Mo3Cr4 (I4/mmm)

The starting structure is a calculated one from the Alexandria database (agm003257887).

Our DFT code relaxed the cell in r2SCAN, with our DFT code's soft PAW datasets, plane waves to 500 eV, Gaussian smearing of 0.1 eV. That geometry also served for the hybrid HSE06 (our DFT code). A copy was also relaxed with PBEsol (our DFT code) and the machine-learned potential PET-OMat-S.

Computing times, on virtual CPUs of a shared Intel Xeon server
Method | k-points | One run
r2SCAN (our DFT code) | 12×12×12 | 59 s on 2 CPUs
r2SCAN (VASP) | 12×12×12 | not given
PBEsol (our DFT code) | 12×12×12 | 92 s on 1 CPU
v2-sregTM (VASP) | 12×12×12 | not given
r2SCAN (our DFT code, second run) | 12×12×12 | 1.7 min on 2 CPUs
HISS (our DFT code) | 11×11×11 | 62 s on 16 CPUs
HSE06 (our DFT code) | 11×11×11 | 58 s on 16 CPUs
PET-OMat-S | n/a | under 1 s on 1 CPU
One run is the wall time to compute the 7-atom cell from scratch, at fixed geometry with those k-points, plus any analysis of its bands, orbitals and charges, which differs between methods.

The properties listed below are for a state with no moment on Cr. HSE06 tends to make a metal's bands too wide and its moments too large, so a GGA is often nearer to measurement. The density of states is a broadened average over interpolated bands, and can be 20% or more from the value at the Fermi level itself.

Formation energy (eV/atom): r2SCAN gives 0.242, PBEsol gives 0.091, PET-OMat-S gives 0.088
Volume per atom (Å³): r2SCAN gives 13.28, PBEsol gives 13.03, PET-OMat-S gives 13.47
Bulk modulus (GPa): PBEsol gives 273, PET-OMat-S gives 230
Density of states at E_F (states/eV per atom): r2SCAN gives 0.65, HSE06 gives 0.46, PBEsol gives 0.76
Shear modulus (GPa): PBEsol gives 111, PET-OMat-S gives 97
Debye temperature from elasticity (K): PBEsol gives 497, PET-OMat-S gives 468
Highest phonon at Γ (cm⁻¹): PBEsol gives 309, PET-OMat-S gives 298

It has no band gap in r2SCAN, and the states at the Fermi level are mainly Cr d and Mo d. It has none in HISS or HSE06 either.

At 0 K, PBEsol finds no imaginary vibration at the zone centre. In r2SCAN it is unstable against its elements.

data_Mo3Cr4
_symmetry_space_group_name_H-M 'I4/mmm'
_symmetry_Int_Tables_number 139
_cell_length_a 2.983
_cell_length_b 2.983
_cell_length_c 20.896
_cell_angle_alpha 90
_cell_angle_beta 90
_cell_angle_gamma 90
loop_
_atom_site_label
_atom_site_fract_x
_atom_site_fract_y
_atom_site_fract_z
Cr1 0 0 0.1386
Cr2 0 0 0.4281
Mo1 0 0 0
Mo2 0 0 0.2899